Relaxed structures: AlSb

Biaxial strain was applied to AlSb in the (11-20) plane. Positive strain is tensile. The atoms and the rest of the lattice relaxed, so that the only stress is the imposed one.

AlSb (P63mc), -2.4% biaxial strain in the (11-20) plane, relaxed in PBE (VASP):
{"group": "Cmc2_1", "cell": {"a": 4.469, "b": 7.428, "c": 7.06}, "sites": [["Al", "4a", 0, 0.3351, 0.0011], ["Sb", "4a", 0, 0.3266, 0.6238]]}

AlSb (P63mc), -1.2% biaxial strain in the (11-20) plane, relaxed in PBE (VASP):
{"group": "Cmc2_1", "cell": {"a": 4.429, "b": 7.52, "c": 7.146}, "sites": [["Al", "4a", 0, 0.3339, 0.0002], ["Sb", "4a", 0, 0.3304, 0.6247]]}

AlSb (P63mc), +1.2% biaxial strain in the (11-20) plane, relaxed in PBE (VASP):
{"group": "Cmc2_1", "cell": {"a": 4.364, "b": 7.702, "c": 7.32}, "sites": [["Al", "4a", 0, 0.3332, 0.4989], ["Sb", "4a", 0, 0.3354, 0.126]]}

AlSb (P63mc), +2.4% biaxial strain in the (11-20) plane, relaxed in PBE (VASP):
{"group": "Cmc2_1", "cell": {"a": 4.338, "b": 7.794, "c": 7.407}, "sites": [["Al", "4a", 0, 0.3332, 0.4984], ["Sb", "4a", 0, 0.337, 0.1265]]}

AlSb (P63mc), +2.4% biaxial strain in the (11-20) plane, other dimensions held, relaxed in PBE (VASP):
{"group": "Cmc2_1", "cell": {"a": 4.394, "b": 7.794, "c": 7.407}, "sites": [["Al", "4a", 0, 0.3332, 0.4989], ["Sb", "4a", 0, 0.3357, 0.126]]}
